Relaxed structures: NiSb

In NiSb, every Ni atom was replaced by Pd, Ag or Pt. Each began in the structure of NiSb, and the atoms and the lattice relaxed within its symmetry.

AgSb (P63/mmc), relaxed in PBEsol (VASP):
{"group": "P6_3/mmc", "cell": {"a": 4.38, "c": 5.52}, "sites": [["Ag", "2a", 0, 0, 0], ["Sb", "2c", "1/3", "2/3", 0.25]]}

PtSb (P63/mmc), held on the lattice of NiSb, relaxed in PBEsol (VASP):
{"group": "P6_3/mmc", "cell": {"a": 3.912, "c": 5.077}, "sites": [["Pt", "2a", 0, 0, 0], ["Sb", "2c", "1/3", "2/3", 0.25]]}
